Relaxed structures: TiAl3

In TiAl3, one Al atom in 27 (site 2 of 2) was replaced by Ge or Hg. All runs used one cell of 36 atoms, in which the atoms and the lattice relaxed.

Ge substituting for Al (site 2 of 2) in TiAl3 (I4/mmm), 1 in 27, relaxed in PBEsol (GPAW):
{"group": "I-4m2", "cell": {"a": 11.448, "c": 8.548}, "sites": [["Al", "2a", 0, 0, 0], ["Al", "2d", 0, 0.5, 0.75], ["Al", "8g", 0.1669, 0.1669, 0.5], ["Al", "8g", 0.1669, 0.1669, 0], ["Al", "8h", 0.1665, 0.3335, 0.25], ["Al", "8i", 0, 0.1689, 0.7555], ["Al", "8i", 0, 0.3336, 0.5], ["Al", "8i", 0, 0.3337, 0.0009], ["Ge", "2b", 0, 0, 0.5], ["Ti", "2c", 0, 0.5, 0.25], ["Ti", "8h", 0.1671, 0.3329, 0.75], ["Ti", "8i", 0, 0.1647, 0.252]]}

Hg substituting for Al (site 2 of 2) in TiAl3 (I4/mmm), 1 in 27, relaxed in PBEsol (GPAW):
{"group": "I-4m2", "cell": {"a": 11.492, "c": 8.583}, "sites": [["Al", "2a", 0, 0, 0], ["Al", "2d", 0, 0.5, 0.75], ["Al", "8g", 0.1663, 0.1663, 0], ["Al", "8g", 0.1685, 0.1685, 0.5], ["Al", "8h", 0.1666, 0.3334, 0.25], ["Al", "8i", 0, 0.1669, 0.7509], ["Al", "8i", 0, 0.333, 0.5003], ["Al", "8i", 0, 0.3341, 0.9997], ["Hg", "2b", 0, 0, 0.5], ["Ti", "2c", 0, 0.5, 0.25], ["Ti", "8h", 0.1667, 0.3333, 0.75], ["Ti", "8i", 0, 0.1695, 0.2465]]}
